Computed properties of AlSb2Se (P-1)

AlSb2Se was modelled from InSb2Se (P-1) by replacing In by Al.

The geometry is from PBEsol (GPAW, 550 eV cutoff) under symmetry constraints.

Computing times, on virtual CPUs of a shared AMD EPYC server
Method | k-points | One run
PBEsol (GPAW) | 6×4×3 | 6.4 min on 2 CPUs
MGGAC (VASP) | 6×4×3 | not given
HSE06 (VASP) | 4×2×2 | not given
HSE12s (VASP) | 4×2×2 | not given
One run is the wall time to compute the 8-atom cell from scratch, at fixed geometry with those k-points, plus any analysis of its bands, orbitals and charges, which differs between methods.

The cell's proportions changed by 38% as it relaxed.

data_AlSb2Se
_symmetry_space_group_name_H-M 'P-1'
_symmetry_Int_Tables_number 2
_cell_length_a 3.995
_cell_length_b 6.992
_cell_length_c 8.358
_cell_angle_alpha 73.79
_cell_angle_beta 76.24
_cell_angle_gamma 74.32
loop_
_atom_site_label
_atom_site_fract_x
_atom_site_fract_y
_atom_site_fract_z
Se1 0.3432 0.763 0.0432
Al1 0.1384 0.0921 0.1309
Sb1 0.0938 0.6421 0.6585
Sb2 0.3759 0.1748 0.574

Al has 1 Sb at 2.74 and 3 Se at 2.48 to 2.51 Å.

Method | Formation energy (eV/atom) | Volume per atom (Å³)
PBEsol | −0.253 | 26.56

It has no band gap in PBEsol. r2SCAN in the program VASP has no result, as it relaxes the crystal to another structure. The machine-learned potential PET-OMAD-S has no result, as it relaxes the parent to another structure.